Relaxed structures: In2B2PSb3

In In2B2PSb3, a fraction x of the Sb atoms was replaced by As. Every composition used one cell of 16 atoms with 6 of these sites, and the atoms and the lattice relaxed.

In2B2PSb3 (P-4m2), relaxed in PBEsol (GPAW):
{"group": "P-4m2", "cell": {"a": 3.968, "c": 11.752}, "sites": [["B", "2g", 0, 0.5, 0.1045], ["In", "2g", 0, 0.5, 0.6306], ["P", "1c", 0.5, 0.5, 0.5], ["Sb", "1b", 0.5, 0.5, 0], ["Sb", "2e", 0, 0, 0.2081]]}

In4B4P2Sb5As (Fmm2), relaxed in PBEsol (GPAW):
{"group": "Fmm2", "cell": {"a": 7.814, "b": 7.896, "c": 23.33}, "sites": [["As", "4a", 0, 0, 0.8964], ["B", "8c", 0, 0.245, 0.5512], ["B", "8d", 0.237, 0, 0.945], ["In", "8c", 0, 0.2381, 0.8191], ["In", "8d", 0.2436, 0, 0.1861], ["P", "8b", 0.25, 0.25, 0.2518], ["Sb", "4a", 0, 0, 0.1012], ["Sb", "4a", 0, 0, 0.3949], ["Sb", "4a", 0, 0, 0.6056], ["Sb", "8b", 0.25, 0.25, 0.4977]]}

In4B4P2Sb3As3 (Fmm2), relaxed in PBEsol (GPAW):
{"group": "Fmm2", "cell": {"a": 7.676, "b": 7.727, "c": 22.977}, "sites": [["As", "4a", 0, 0, 0.1024], ["As", "4a", 0, 0, 0.3941], ["As", "4a", 0, 0, 0.8975], ["B", "8c", 0, 0.2372, 0.0532], ["B", "8d", 0.2447, 0, 0.4433], ["In", "8c", 0, 0.2448, 0.8212], ["In", "8d", 0.238, 0, 0.1836], ["P", "8b", 0.25, 0.25, 0.2518], ["Sb", "4a", 0, 0, 0.6041], ["Sb", "8b", 0.25, 0.25, 0.4978]]}

In4B4P2SbAs5 (I-42m), relaxed in PBEsol (GPAW):
{"group": "I-42m", "cell": {"a": 5.323, "c": 22.619}, "sites": [["As", "2a", 0, 0, 0], ["As", "8h", 0, 0.5, 0.1012], ["B", "8i", 0.2367, 0.2367, 0.0527], ["In", "8i", 0.2394, 0.2394, 0.3212], ["P", "4e", 0, 0, 0.2459], ["Sb", "2b", 0, 0, 0.5]]}

In2B2PAs3 (P-4m2), relaxed in r2SCAN (VASP):
{"group": "P-4m2", "cell": {"a": 3.736, "c": 11.324}, "sites": [["As", "1b", 0.5, 0.5, 0], ["As", "2e", 0, 0, 0.1993], ["B", "2g", 0, 0.5, 0.1007], ["In", "2g", 0, 0.5, 0.6441], ["P", "1c", 0.5, 0.5, 0.5]]}

In2B2PAs3 (P-4m2), relaxed in PBEsol (GPAW):
{"group": "P-4m2", "cell": {"a": 3.716, "c": 11.259}, "sites": [["As", "1b", 0.5, 0.5, 0], ["As", "2e", 0, 0, 0.1979], ["B", "2g", 0, 0.5, 0.1004], ["In", "2g", 0, 0.5, 0.6446], ["P", "1c", 0.5, 0.5, 0.5]]}
